Relaxed structures: InSn

Films of InSn with (010) faces were cut to different thicknesses. Each has the bulk's composition, and bare surfaces. Indices refer to the conventional cell of the ordered crystal (C2/m). On the cubic axes of the simpler crystal in which In and Sn aren't told apart, (010) is of the type {110}. The in-plane lattice was held at the bulk's, and all atoms relaxed.

The (010) surface of InSn (C2/m), 10.1 Å film, relaxed in PBEsol (GPAW):
12
Lattice="5.7619 -0.0062 0 -2.0316 5.418 0 0 0 21.4582" pbc="T T F"
In -1.016 2.709 6.75
Sn 2.881 -0.003 6.87
In 0 0 8.133
Sn 1.865 2.706 8.095
Sn 2.881 -0.003 10.028
In -1.016 2.709 9.973
Sn 1.865 2.706 11.43
In 0 0 11.485
In -1.016 2.709 13.325
Sn 2.881 -0.003 13.363
Sn 1.865 2.706 14.588
In 0 0 14.708
